Relaxed structures: NiWO4

In NiWO4, the spins of the Ni atoms were started parallel, alternating in sign from one plane of Ni to the next, or absent. The atoms, the lattice and the sizes of the moments relaxed in each state.

NiWO4 (P2/c), spins ferromagnetic, relaxed in r2SCAN (VASP):
{"group": "P2/c", "cell": {"a": 4.586, "b": 5.663, "c": 4.92, "beta": 90.06}, "sites": [["Ni", "2f", 0.5, 0.3441, 0.75], ["O", "4g", 0.2214, 0.1092, 0.5702], ["O", "4g", 0.26, 0.3786, 0.0949], ["W", "2e", 0, 0.1791, 0.25]]}

NiWO4 (P2/c), spins alternating (001) planes, relaxed in r2SCAN (VASP):
{"group": "P2/c", "cell": {"a": 4.586, "b": 5.662, "c": 4.918, "beta": 90.1}, "sites": [["Ni", "2f", 0.5, 0.344, 0.25], ["O", "4g", 0.2214, 0.1094, 0.0705], ["O", "4g", 0.2599, 0.3785, 0.5948], ["W", "2e", 0, 0.1791, 0.75]]}

NiWO4 (P2/c), no spin, relaxed in r2SCAN (VASP):
{"group": "P2/c", "cell": {"a": 4.518, "b": 5.582, "c": 4.898, "beta": 90.6}, "sites": [["Ni", "2f", 0.5, 0.3497, 0.75], ["O", "4g", 0.2271, 0.1137, 0.9256], ["O", "4g", 0.2663, 0.3792, 0.4107], ["W", "2e", 0, 0.1743, 0.25]]}
